Relaxed structures: TaNbO5

The Nb and Ta atoms of TaNbO5 were arranged in different patterns on the sites that they share. All patterns used one cell of 21 atoms with 6 of these sites, and the atoms and the lattice relaxed.

TaNbO5 (P1), P1 order with 67% unlike pairs, relaxed in PBE (GPAW) (doubtful: the cells may differ in a second way, such as a distortion that only some of them made, so their differences needn't come from the stated change):
21
Lattice="-3.8565 -3.9634 0.0285 1.9493 -0.0318 6.499 -7.7137 3.964 0.0011" pbc="T T T"
O -8.593 -0.024 0.813
O -4.756 -0.02 0.838
O -0.895 -0.011 0.836
O -6.679 -2.013 1.316
O -2.813 -2.042 1.313
Ta -10.538 -0.205 1.321
Ta -2.822 -0.21 1.297
O -6.676 1.925 1.304
Nb -6.662 -0.214 1.366
O -10.518 -0.007 3.246
O -6.676 -0.038 3.241
O -2.808 -0.006 3.226
Nb -2.813 0.203 5.101
Nb 1.049 0.194 5.088
O -6.664 2.008 5.15
O -2.803 1.984 5.143
O -2.798 -1.988 5.163
Ta -6.649 0.192 5.165
O -4.718 -0.022 5.605
O -0.88 -0.011 5.641
O -8.593 -0.02 5.653

TaNbO5 (P1), P1 order with 33% unlike pairs, relaxed in PBE (GPAW) (doubtful: the cells may differ in a second way, such as a distortion that only some of them made, so their differences needn't come from the stated change):
21
Lattice="-3.8554 -3.9644 0.0289 1.9478 -0.0314 6.4986 -7.711 3.9645 0.0021" pbc="T T T"
O -8.603 -0.019 0.826
O -4.737 -0.025 0.83
O -0.897 -0.013 0.827
O -6.675 -2.043 1.324
O -2.81 -2.011 1.305
Ta -10.543 -0.213 1.317
Ta -6.661 -0.209 1.33
Nb -2.815 -0.214 1.336
O -6.674 1.919 1.309
O -10.527 0.009 3.234
O -6.664 -0.03 3.244
O -2.814 -0.032 3.236
Ta -6.656 0.196 5.145
Nb -2.792 0.203 5.121
Nb 1.034 0.195 5.086
O -6.648 2.014 5.149
O -2.807 1.984 5.144
O -2.804 -1.989 5.171
O -4.723 -0.024 5.64
O -0.879 -0.016 5.608
O -8.588 -0.009 5.655
